Relaxed structures: Cs2In2As2O

Films of Cs2In2As2O were cut with (010) or (110) faces. Each has the bulk's composition, and bare surfaces. Indices refer to the conventional cell of the ordered crystal (C2/m). The in-plane lattice was held at the bulk's, and all atoms relaxed.

Cs2In2As2O (C2/m), relaxed in LDA (CP2K):
{"group": "C2/m", "cell": {"a": 13.027, "b": 4.296, "c": 8.213, "beta": 121.26}, "sites": [["As", "4i", 0.1945, 0, 0.749], ["Cs", "4i", 0.0556, 0.5, 0.3152], ["In", "4i", 0.1771, 0, 0.0647], ["O", "2a", 0, 0, 0]]}

The (010) surface of Cs2In2As2O (C2/m), 10.8 Å film, relaxed in HSE06 (our DFT code):
35
Lattice="11.4782 -0.15 0 -1.2861 8.4979 0 0 0 21.6594" pbc="T T F"
As 3.08 0.638 6.299
Cs 10.722 1.853 6.31
Cs -0.53 6.495 6.31
As 7.112 7.71 6.299
In 3.403 3.088 6.827
O 5.096 4.174 6.829
In 6.789 5.26 6.827
Cs 6.334 1.765 8.522
Cs 3.858 6.583 8.522
O 0 0 8.624
In 1.862 0.951 8.643
In 8.33 7.397 8.643
As 1.641 3.755 8.673
As 8.551 4.593 8.673
As 3.355 0.575 10.83
Cs 10.49 2.038 10.83
In 3.25 3.288 10.83
O 5.096 4.174 10.83
In 6.942 5.06 10.83
Cs -0.298 6.31 10.83
As 6.838 7.773 10.83
O 0 0 13.036
In 1.862 0.951 13.016
As 1.641 3.755 12.986
As 8.551 4.593 12.986
In 8.33 7.397 13.016
Cs 6.334 1.765 13.138
Cs 3.858 6.583 13.138
In 3.403 3.088 14.832
O 5.096 4.174 14.831
In 6.789 5.26 14.832
Cs 10.722 1.853 15.349
Cs -0.53 6.495 15.349
As 3.08 0.638 15.36
As 7.112 7.71 15.36

The (010) surface of Cs2In2As2O (C2/m), 10.8 Å film, relaxed in PBEsol (our DFT code):
35
Lattice="11.324 -0.0004 0 -1.1608 8.2961 0 0 0 21.6594" pbc="T T F"
As 3.09 0.62 6.312
As 7.074 7.675 6.312
Cs 10.563 1.965 6.403
Cs -0.4 6.33 6.403
In 3.363 3.08 6.82
In 6.8 5.215 6.82
O 5.082 4.148 6.937
O 0 0 8.612
In 1.878 0.957 8.644
Cs 6.223 1.841 8.593
Cs 3.94 6.455 8.593
In 8.285 7.339 8.644
As 1.61 3.745 8.681
As 8.553 4.551 8.681
As 3.353 0.567 10.83
Cs 10.406 2.091 10.83
In 3.216 3.272 10.83
O 5.082 4.148 10.83
In 6.948 5.023 10.83
Cs -0.243 6.205 10.83
As 6.81 7.729 10.83
O 0 0 13.047
In 1.878 0.957 13.016
As 1.61 3.745 12.979
As 8.553 4.551 12.979
In 8.285 7.339 13.016
Cs 6.223 1.841 13.066
Cs 3.94 6.455 13.066
O 5.082 4.148 14.723
In 3.363 3.08 14.839
In 6.8 5.215 14.839
As 3.09 0.62 15.348
Cs 10.563 1.965 15.257
Cs -0.4 6.33 15.257
As 7.074 7.675 15.348

The (010) surface of Cs2In2As2O (C2/m), 10.8 Å film, relaxed in r2SCAN (our DFT code):
35
Lattice="11.4687 -0.0883 0 -1.2401 8.443 0 0 0 21.6594" pbc="T T F"
As 3.106 0.643 6.294
Cs 10.681 1.931 6.333
Cs -0.452 6.424 6.333
As 7.123 7.711 6.294
In 3.403 3.1 6.814
In 6.825 5.254 6.814
O 5.114 4.177 6.898
O 0 0 8.607
In 1.87 0.959 8.629
Cs 6.302 1.799 8.563
Cs 3.926 6.556 8.563
In 8.358 7.395 8.629
As 1.643 3.767 8.669
As 8.586 4.588 8.669
As 3.35 0.587 10.83
Cs 10.504 2.072 10.83
In 3.249 3.301 10.83
O 5.114 4.177 10.83
In 6.979 5.053 10.83
Cs -0.275 6.282 10.83
As 6.879 7.768 10.83
In 1.87 0.959 13.031
As 1.643 3.767 12.991
As 8.586 4.588 12.991
In 8.358 7.395 13.031
O 0 0 13.052
Cs 6.302 1.799 13.096
Cs 3.926 6.556 13.096
In 3.403 3.1 14.846
O 5.114 4.177 14.762
In 6.825 5.254 14.846
Cs 10.681 1.931 15.327
Cs -0.452 6.424 15.327
As 3.106 0.643 15.365
As 7.123 7.711 15.365

The (010) surface of Cs2In2As2O (C2/m), 10.8 Å film, relaxed in LDA (CP2K):
35
Lattice="11.2307 0.0606 0 -1.1071 8.1398 0 0 0 21.6594" pbc="T T F"
As 3.083 0.587 6.355
As 7.04 7.614 6.355
Cs 10.481 2.017 6.459
Cs -0.357 6.183 6.459
In 3.339 3.048 6.824
In 6.785 5.153 6.824
O 5.062 4.1 6.98
O 0 0 8.64
Cs 6.161 1.836 8.622
Cs 3.962 6.364 8.622
In 1.873 0.946 8.663
As 1.604 3.713 8.689
As 8.519 4.488 8.689
In 8.25 7.254 8.663
As 3.343 0.556 10.83
Cs 10.339 2.115 10.83
In 3.194 3.242 10.83
O 5.062 4.1 10.83
In 6.929 4.958 10.83
Cs -0.216 6.085 10.83
As 6.781 7.644 10.83
O 0 0 13.02
In 1.873 0.946 12.996
Cs 6.161 1.836 13.038
As 1.604 3.713 12.971
As 8.519 4.488 12.971
Cs 3.962 6.364 13.038
In 8.25 7.254 12.996
O 5.062 4.1 14.68
In 3.339 3.048 14.835
In 6.785 5.153 14.835
Cs 10.481 2.017 15.201
Cs -0.357 6.183 15.201
As 3.083 0.587 15.305
As 7.04 7.614 15.305

The (110) surface of Cs2In2As2O (C2/m), 12.1 Å film, relaxed in HSE06 (our DFT code):
21
Lattice="6.9388 0.0097 0 -2.7821 7.5129 0 0 0 24.6644" pbc="T T F"
Cs 2.737 5.586 6.504
As -0.727 6.452 7.335
In 3.541 0.906 7.952
O 5.504 0.562 8.32
In 0.551 0.451 8.917
As 2.114 2.777 9.064
Cs 5.562 3.593 9.889
Cs 1.531 6.231 10.752
As -2.045 7.192 11.511
In 2.291 1.897 11.632
O 4.215 1.591 12.332
In 6.139 1.284 13.033
As 0.754 3.493 13.154
Cs 4.117 4.463 13.912
Cs 0.085 7.101 14.775
As 6.315 0.404 15.601
In 0.94 2.72 15.747
O 2.926 2.619 16.344
In 4.889 2.275 16.712
As -0.564 4.233 17.329
Cs 2.91 5.108 18.16

The (110) surface of Cs2In2As2O (C2/m), 12.1 Å film, relaxed in PBEsol (our DFT code):
21
Lattice="6.9075 0 0 -2.7798 7.2893 0 0 0 24.6644" pbc="T T F"
Cs 2.704 5.407 6.561
As -0.746 6.173 7.375
In 3.492 0.885 7.947
O 5.452 0.499 8.366
In 0.549 0.418 8.942
As 2.077 2.755 9.074
Cs 5.511 3.428 9.959
Cs 1.512 6.071 10.744
As -2.038 6.911 11.518
In 2.261 1.856 11.623
O 4.194 1.537 12.332
In 6.127 1.218 13.042
As 0.738 3.452 13.147
Cs 4.096 4.292 13.92
Cs 0.097 6.935 14.705
As 6.311 0.319 15.591
In 0.931 2.656 15.723
O 2.935 2.575 16.298
In 4.896 2.189 16.718
As -0.554 4.191 17.289
Cs 2.903 4.956 18.103

The (110) surface of Cs2In2As2O (C2/m), 12.1 Å film, relaxed in r2SCAN (our DFT code):
21
Lattice="6.9546 0.0016 0 -2.7971 7.4506 0 0 0 24.6644" pbc="T T F"
Cs 2.727 5.516 6.498
As -0.747 6.387 7.319
In 3.538 0.908 7.932
O 5.5 0.547 8.35
In 0.551 0.445 8.91
As 2.114 2.775 9.063
Cs 5.566 3.54 9.923
Cs 1.522 6.187 10.736
As -2.057 7.115 11.503
In 2.289 1.889 11.63
O 4.223 1.572 12.332
In 6.156 1.255 13.035
As 0.751 3.478 13.161
Cs 4.127 4.407 13.928
Cs 0.082 7.054 14.741
As 6.331 0.369 15.601
In 0.94 2.697 15.754
O 2.946 2.597 16.314
In 4.907 2.237 16.732
As -0.559 4.206 17.346
Cs 2.921 5.079 18.166

The (110) surface of Cs2In2As2O (C2/m), 12.1 Å film, relaxed in LDA (CP2K):
21
Lattice="6.859 -0.0236 0 -2.7856 7.1574 0 0 0 24.6644" pbc="T T F"
Cs 2.659 5.27 6.608
As -0.768 6.008 7.429
In 3.458 0.869 7.944
O 5.402 0.478 8.413
In 0.545 0.404 8.966
As 2.056 2.719 9.095
Cs 5.464 3.327 9.99
Cs 1.46 5.955 10.739
As -2.053 6.756 11.521
In 2.235 1.823 11.627
O 4.159 1.493 12.332
In 6.083 1.163 13.038
As 0.726 3.411 13.144
Cs 4.072 4.188 13.926
Cs 0.068 6.816 14.674
As 6.262 0.266 15.569
In 0.913 2.605 15.699
O 2.916 2.507 16.252
In 4.86 2.117 16.72
As -0.559 4.158 17.235
Cs 2.874 4.873 18.056
